Relaxed structures: La2TaNbO8

In La2TaNbO8, one O atom in 16 (site 1 of 4) was replaced by N or As. All runs used one cell of 24 atoms, in which the atoms and the lattice relaxed.

N substituting for O (site 1 of 4) in La2TaNbO8 (C2), 1 in 16, spin-polarized, relaxed in PBEsol (VASP):
24
Lattice="-2.8569 5.7115 -2.8083 -2.827 -5.6964 -2.8071 -4.5336 0.0117 5.5811" pbc="T T T"
O -4.424 0.373 -4.35
La -5.372 -1.515 -2.87
La -2.881 1.528 -2.796
O -3.958 -3.376 -2.005
O -4.153 5.347 -1.514
O -3.847 -0.335 -1.295
N -6.328 0.324 -1.283
O -6.506 -2.327 -0.858
O -1.443 -2.329 -0.836
O -3.964 2.361 -0.825
La -5.074 -4.175 -0.032
Ta -2.559 -1.07 -0.001
Ta -7.615 -1.046 -0.036
Nb -5.089 1.151 0.028
O -3.691 -2.32 0.824
O -6.293 2.337 0.792
O -3.827 0.348 1.282
O -6.432 -0.359 1.35
O -6.085 5.383 1.481
O -6.236 -3.359 1.93
Nb -7.353 -4.586 2.756
La -4.829 -1.49 2.793
O -5.974 3.386 3.556
O -5.818 0.357 4.305

As substituting for O (site 1 of 4) in La2TaNbO8 (C2), 1 in 16, spin-polarized, relaxed in PBEsol (VASP):
24
Lattice="-3.0858 5.8157 -2.6685 -2.694 -5.8857 -3.2193 -4.5552 0.4223 5.7983" pbc="T T T"
O -4.403 3.225 -3.621
La -5.254 -1.701 -3.214
Nb -2.873 -4.826 -2.961
La -3.068 1.415 -2.719
O -4.011 -3.656 -2.112
O -3.353 -0.824 -1.911
As -6.029 0.815 -1.854
O -4.295 5.238 -1.539
O -1.3 0.414 -1.199
O -6.59 -1.884 -1.114
O -3.897 2.321 -0.571
Ta -2.371 -1.228 -0.301
Ta -7.823 -0.725 -0.193
La -5.43 -3.776 -0.074
Nb -5.279 1.54 0.454
O -3.799 -1.961 0.701
O -6.488 2.8 1.028
O -6.453 -0.049 1.103
O -8.982 0.593 1.133
O -6.375 5.839 1.745
O -4.134 0.823 1.78
O -6.307 -3.111 2.006
La -4.849 -1.245 2.76
O -6.102 3.768 3.801
